Crystal record: TaRuCoPt (Pmmm)

TaRuCoPt was built from NbRuCoPt (Pmmm) by replacing Nb by Ta.

The geometry is from r2SCAN (VASP, 450 eV cutoff) under symmetry constraints. Single-point runs followed with the hybrid HSE06 (VASP) and RPA@r2SCAN (VASP). Values from PBEsol (VASP) follow a separate relaxation.

Computing times, on virtual CPUs of a shared AMD EPYC server
Method | k-points | One run
r2SCAN (VASP) | 10×10×10 | not given
r2SCAN (GPAW) | 10×10×10 | 4.4 min on 6 CPUs
PBEsol (VASP) | 10×10×10 | not given
OFR2 (VASP) | 10×10×10 | not given
HSE06 (VASP) | 10×10×10 | not given
RPA@r2SCAN (VASP) | n/a | not given
One run is the wall time to compute the 4-atom cell from scratch, at fixed geometry with those k-points, plus any analysis of its bands, orbitals and charges, which differs between methods. HSE06 (VASP) takes its exact exchange from every second k-point along each axis. The RPA's time for a cell covers about twenty starts of its program, on the primitive cell and several k-meshes, which count as one run.

The properties listed below are for a state with no moment on Co. The RPA's numerical error is about 5 meV per atom in a crystal with a clear gap and 15 in one without, or at times three times that, so it doesn't resolve smaller differences. Its formation energies count from magnetic elements whose own energies can be 0.1 to 0.2 eV per atom off. HSE06 tends to make a metal's bands too wide and its moments too large, so a GGA is often nearer to measurement. The density of states is a broadened average over interpolated bands, and can be 20% or more from the value at the Fermi level itself. The k-mesh alone can make changes of about 3% in the density of states, so its trend here is hardly resolved.

The crystal is orthorhombic (Pmmm). Its primitive cell in POSCAR format:
TaRuCoPt
1.0
-3.7472 0 0
0 -3.7713 0
0 0 3.9533
Co Ta Ru Pt
1 1 1 1
Direct
0.5 0 0.5
0 0 0
0.5 0.5 0
0 0.5 0.5

Property | Method and value
Formation energy (eV/atom) | r2SCAN gives −0.407, PBEsol gives −0.448, RPA@r2SCAN gives −0.432
Volume per atom (Å³) | r2SCAN gives 13.97, PBEsol gives 13.73
Density of states within 0.4 eV of E_F (states/eV per atom) | r2SCAN gives 0.66, HSE06 gives 0.30, PBEsol gives 0.78

It has no band gap in r2SCAN, and the states at the Fermi level are mainly Co d and Ru d. It has none in HSE06 either.

At 0 K, the machine-learned potential MACE-MPA-0 finds no imaginary vibration in a supercell of 32 atoms.